Relaxed structures: NaZnAs

In NaZnAs, every Na atom was replaced by Li or Cs. Each began in the structure of NaZnAs, and the atoms and the lattice relaxed within its symmetry.

NaZnAs (P63/mmc), relaxed in r2SCAN (VASP):
{"group": "P6_3/mmc", "cell": {"a": 4.158, "c": 8.66}, "sites": [["As", "2d", "1/3", "2/3", 0.75], ["Na", "2a", 0, 0, 0], ["Zn", "2c", "1/3", "2/3", 0.25]]}

NaZnAs (P63/mmc), relaxed in WC (GPAW):
{"group": "P6_3/mmc", "cell": {"a": 4.15, "c": 8.702}, "sites": [["As", "2d", "1/3", "2/3", 0.75], ["Na", "2a", 0, 0, 0], ["Zn", "2c", "1/3", "2/3", 0.25]]}

NaZnAs (P63/mmc), relaxed in MS2 (GPAW):
{"group": "P6_3/mmc", "cell": {"a": 4.152, "c": 8.61}, "sites": [["As", "2d", "1/3", "2/3", 0.75], ["Na", "2a", 0, 0, 0], ["Zn", "2c", "1/3", "2/3", 0.25]]}

NaZnAs (P63/mmc), relaxed in mBEEF (VASP):
{"group": "P6_3/mmc", "cell": {"a": 4.156, "c": 8.728}, "sites": [["As", "2d", "1/3", "2/3", 0.75], ["Na", "2a", 0, 0, 0], ["Zn", "2c", "1/3", "2/3", 0.25]]}

LiZnAs (P63/mmc), unstable to distortion according to a learned potential, relaxed in PBEsol (VASP):
{"group": "P6_3/mmc", "cell": {"a": 4.118, "c": 7.214}, "sites": [["As", "2d", "1/3", "2/3", 0.75], ["Li", "2a", 0, 0, 0], ["Zn", "2c", "1/3", "2/3", 0.25]]}

LiZnAs (P63/mmc), unstable to distortion according to a learned potential, relaxed in WC (GPAW):
{"group": "P6_3/mmc", "cell": {"a": 4.119, "c": 7.281}, "sites": [["As", "2d", "1/3", "2/3", 0.75], ["Li", "2a", 0, 0, 0], ["Zn", "2c", "1/3", "2/3", 0.25]]}

CsZnAs (P63/mmc), relaxed in r2SCAN (VASP):
{"group": "P6_3/mmc", "cell": {"a": 4.251, "c": 11.814}, "sites": [["As", "2d", "1/3", "2/3", 0.75], ["Cs", "2a", 0, 0, 0], ["Zn", "2c", "1/3", "2/3", 0.25]]}

CsZnAs (P63/mmc), relaxed in WC (GPAW):
{"group": "P6_3/mmc", "cell": {"a": 4.229, "c": 11.573}, "sites": [["As", "2d", "1/3", "2/3", 0.75], ["Cs", "2a", 0, 0, 0], ["Zn", "2c", "1/3", "2/3", 0.25]]}

CsZnAs (P63/mmc), relaxed in MS2 (GPAW):
{"group": "P6_3/mmc", "cell": {"a": 4.244, "c": 11.71}, "sites": [["As", "2d", "1/3", "2/3", 0.75], ["Cs", "2a", 0, 0, 0], ["Zn", "2c", "1/3", "2/3", 0.25]]}

CsZnAs (P63/mmc), relaxed in mBEEF (VASP):
{"group": "P6_3/mmc", "cell": {"a": 4.297, "c": 11.829}, "sites": [["As", "2d", "1/3", "2/3", 0.75], ["Cs", "2a", 0, 0, 0], ["Zn", "2c", "1/3", "2/3", 0.25]]}
